Relaxed structures: Li2HgHF6

One point defect at a time was put into Li2HgHF6: Li vacancy; F vacancy (next to 1 Hg and 2 Li); Li interstitial. The perfect cell has 30 atoms. Its lattice was held, and the atoms relaxed.

A neutral Li vacancy in Li2HgHF6 (C2/m), 30-atom cell, relaxed in r2SCAN:
{"group": "C2", "cell": {"a": 11.088, "b": 8.557, "c": 6.789, "beta": 95.12}, "sites": [["F", "4c", 0.0408, 0.3314, 0.3071], ["F", "4c", 0.0435, 0.0018, 0.3124], ["F", "4c", 0.045, 0.6657, 0.3566], ["F", "4c", 0.1256, 0.4994, 0.0362], ["F", "4c", 0.1294, 0.1788, 0.9785], ["F", "4c", 0.1335, 0.8317, 0.0352], ["F", "4c", 0.1996, 0.4966, 0.6382], ["F", "4c", 0.2044, 0.8331, 0.636], ["F", "4c", 0.2101, 0.1647, 0.6807], ["H", "2b", 0, 0.6661, 0.5], ["H", "4c", 0.1651, 0.17, 0.8408], ["Hg", "2b", 0, 0.1651, 0.5], ["Hg", "4c", 0.1656, 0.6665, 0.837], ["Li", "2a", 0, 0.3231, 0], ["Li", "4c", 0.1684, 0.8324, 0.3278], ["Li", "4c", 0.1709, 0.5017, 0.3355]]}

A neutral Li vacancy in Li2HgHF6 (C2/m), 30-atom cell, relaxed in PBEsol:
{"group": "C2", "cell": {"a": 11.184, "b": 8.598, "c": 6.794, "beta": 94.82}, "sites": [["F", "4c", 0.0406, 0.3312, 0.3073], ["F", "4c", 0.0432, 0.0024, 0.3124], ["F", "4c", 0.0448, 0.6654, 0.3554], ["F", "4c", 0.1254, 0.5001, 0.034], ["F", "4c", 0.1318, 0.1803, 0.981], ["F", "4c", 0.1325, 0.8303, 0.0325], ["F", "4c", 0.2011, 0.4977, 0.6387], ["F", "4c", 0.2053, 0.832, 0.6362], ["F", "4c", 0.2103, 0.1651, 0.6812], ["H", "2b", 0, 0.6657, 0.5], ["H", "4c", 0.1674, 0.1711, 0.8387], ["Hg", "2b", 0, 0.1653, 0.5], ["Hg", "4c", 0.1664, 0.6661, 0.8363], ["Li", "2a", 0, 0.319, 0], ["Li", "4c", 0.1666, 0.8327, 0.3262], ["Li", "4c", 0.1704, 0.5016, 0.334]]}

A neutral F vacancy (next to 1 Hg and 2 Li) in Li2HgHF6 (C2/m), 30-atom cell, relaxed in r2SCAN:
29
Lattice="5.0963 0 4.486 3.2773 -4.2784 -4.4713 3.2773 4.2784 -4.4713" pbc="T T T"
Hg 6.312 -0.03 -6.713
F 9.558 -0.099 -5.655
F 4.258 -2.815 -5.587
F 4.252 2.854 -5.451
F 7.121 -1.467 -5.444
F 7.087 1.413 -5.421
Li 6.004 -2.812 -4.506
Li 6.073 2.803 -4.479
Li 3.267 -1.47 -4.449
Li 8.792 -1.286 -4.327
Li 3.493 1.504 -4.25
F 4.943 -1.574 -3.615
F 2.577 0.043 -3.33
F 5.117 1.545 -3.299
F 8.166 0.064 -3.215
H 5.827 4.223 -2.256
Hg 5.814 -0.056 -2.22
H 3.01 -0.008 -2.241
H 8.612 0.117 -2.136
F 3.411 -0.031 -1.22
F 9.018 0.133 -1.119
F 6.634 -1.469 -0.996
Li 5.618 -2.825 -0.02
F 4.7 1.368 0.771
F 7.325 -2.84 1.027
F 4.559 -1.482 0.981
F 7.318 2.773 0.976
F 2.14 -0.01 1.191
Hg 5.346 -0.013 2.175

A neutral F vacancy (next to 1 Hg and 2 Li) in Li2HgHF6 (C2/m), 30-atom cell, relaxed in PBEsol:
29
Lattice="5.1099 0 4.4779 3.3188 -4.299 -4.5005 3.3188 4.299 -4.5005" pbc="T T T"
Hg 6.388 -0.022 -6.758
F 9.648 -0.094 -5.708
F 4.297 -2.843 -5.618
F 7.188 -1.463 -5.488
F 7.151 1.417 -5.467
F 4.296 2.867 -5.496
Li 6.065 -2.838 -4.552
Li 3.312 -1.472 -4.482
Li 6.135 2.827 -4.527
Li 8.868 -1.291 -4.374
Li 3.541 1.515 -4.281
F 4.996 -1.595 -3.663
F 2.602 0.052 -3.357
F 8.232 0.068 -3.257
F 5.181 1.534 -3.333
Hg 5.856 -0.073 -2.271
H 3.033 -0.001 -2.275
H 5.875 4.237 -2.276
H 8.678 0.12 -2.183
F 3.446 -0.029 -1.239
F 9.095 0.133 -1.152
F 6.664 -1.462 -1.027
Li 5.653 -2.834 -0.038
F 4.728 1.377 0.756
F 7.379 -2.856 0.996
F 4.587 -1.487 0.961
F 7.381 2.8 0.958
F 2.137 -0.025 1.185
Hg 5.367 -0.015 2.155

A neutral Li interstitial in Li2HgHF6 (C2/m), 30-atom cell, relaxed in r2SCAN:
31
Lattice="5.0963 0 4.486 3.2773 -4.2784 -4.4713 3.2773 4.2784 -4.4713" pbc="T T T"
Hg 6.292 0.048 -6.686
F 9.554 0.1 -5.671
F 7.342 -1.467 -5.612
F 4.369 -2.743 -5.509
F 7.168 1.531 -5.512
F 4.326 2.857 -5.474
Li 3.277 -1.464 -4.471
Li 3.277 1.543 -4.471
Li 8.79 1.512 -4.362
Li 8.841 -1.44 -4.211
F 5.078 -1.46 -3.641
F 5.116 1.525 -3.479
F 8.136 0.048 -3.253
F 2.63 0.074 -3.291
H 3.056 0.077 -2.291
H 5.825 -3.977 -2.228
Hg 5.825 -0.11 -2.228
H 8.595 0.077 -2.166
Li 5.825 2.686 -2.228
F 3.515 0.048 -1.204
F 9.021 0.074 -1.165
F 6.535 1.525 -0.977
F 6.573 -1.46 -0.816
Li 2.81 -1.44 -0.246
Li 2.861 1.512 -0.095
F 7.325 2.857 1.018
F 7.282 -2.743 1.052
F 4.483 1.531 1.056
F 4.309 -1.467 1.155
F 2.097 0.1 1.214
Hg 5.359 0.048 2.23

A neutral Li interstitial in Li2HgHF6 (C2/m), 30-atom cell, relaxed in PBEsol:
31
Lattice="5.1099 0 4.4779 3.3188 -4.299 -4.5005 3.3188 4.299 -4.5005" pbc="T T T"
Hg 6.37 0.048 -6.748
F 7.408 -1.466 -5.661
F 9.647 0.1 -5.729
F 4.414 -2.761 -5.536
F 7.222 1.52 -5.548
F 4.368 2.879 -5.503
Li 3.319 -1.464 -4.5
Li 3.319 1.542 -4.5
Li 8.87 1.521 -4.413
Li 8.918 -1.448 -4.249
F 5.137 -1.467 -3.661
F 5.17 1.529 -3.508
F 8.203 0.046 -3.291
F 2.64 0.077 -3.324
H 5.874 -3.992 -2.262
Hg 5.874 -0.101 -2.262
H 3.081 0.077 -2.309
Li 5.874 2.704 -2.262
H 8.666 0.077 -2.214
F 3.544 0.046 -1.232
F 9.107 0.077 -1.2
F 6.577 1.529 -1.015
F 6.611 -1.467 -0.862
Li 2.829 -1.448 -0.275
Li 2.877 1.521 -0.11
F 7.333 -2.761 1.013
F 4.525 1.52 1.025
F 7.379 2.879 0.98
F 4.34 -1.466 1.138
F 2.1 0.1 1.206
Hg 5.377 0.048 2.225
